Relaxed structures: Ga2LuAlO6

A uniaxial stress strained Ga2LuAlO6 along [0001]. Positive strain is tensile. Indices refer to the conventional cell of the ordered crystal (R3). The atoms and the rest of the lattice relaxed, so that the only stress is the imposed one.

Ga2LuAlO6 (R3), -2% uniaxial strain along [0001], relaxed in PBE (VASP):
{"group": "R3", "cell": {"a": 5.206, "c": 13.31}, "sites": [["Al", "3a", 0, 0, 0.1472], ["Ga", "3a", 0, 0, 0.358], ["Ga", "3a", 0, 0, 0.6467], ["Lu", "3a", 0, 0, 0.8717], ["O", "9b", 0.0033, 0.6419, 0.4122], ["O", "9b", 0.0294, 0.4118, 0.9133]]}

Ga2LuAlO6 (R3), -1% uniaxial strain along [0001], relaxed in PBE (VASP):
{"group": "R3", "cell": {"a": 5.196, "c": 13.446}, "sites": [["Al", "3a", 0, 0, 0.8528], ["Ga", "3a", 0, 0, 0.3529], ["Ga", "3a", 0, 0, 0.6426], ["Lu", "3a", 0, 0, 0.1298], ["O", "9b", 0.0275, 0.6908, 0.9209], ["O", "9b", 0.0781, 0.3626, 0.4197]]}

Ga2LuAlO6 (R3), +1% uniaxial strain along [0001], relaxed in PBE (VASP):
{"group": "R3", "cell": {"a": 5.176, "c": 13.717}, "sites": [["Al", "3a", 0, 0, 0.8528], ["Ga", "3a", 0, 0, 0.3523], ["Ga", "3a", 0, 0, 0.6439], ["Lu", "3a", 0, 0, 0.1324], ["O", "9b", 0.0264, 0.6895, 0.9204], ["O", "9b", 0.077, 0.3623, 0.4191]]}

Ga2LuAlO6 (R3), +2% uniaxial strain along [0001], relaxed in PBE (VASP):
{"group": "R3", "cell": {"a": 5.166, "c": 13.853}, "sites": [["Al", "3a", 0, 0, 0.1471], ["Ga", "3a", 0, 0, 0.3554], ["Ga", "3a", 0, 0, 0.648], ["Lu", "3a", 0, 0, 0.8664], ["O", "9b", 0.0035, 0.6444, 0.4132], ["O", "9b", 0.0288, 0.4096, 0.9145]]}

Ga2LuAlO6 (R3), +2% uniaxial strain along [0001], other dimensions held, relaxed in PBE (VASP):
{"group": "R3", "cell": {"a": 5.186, "c": 13.853}, "sites": [["Al", "3a", 0, 0, 0.853], ["Ga", "3a", 0, 0, 0.3524], ["Ga", "3a", 0, 0, 0.6445], ["Lu", "3a", 0, 0, 0.1338], ["O", "9b", 0.0257, 0.6889, 0.9201], ["O", "9b", 0.0759, 0.3625, 0.4187]]}
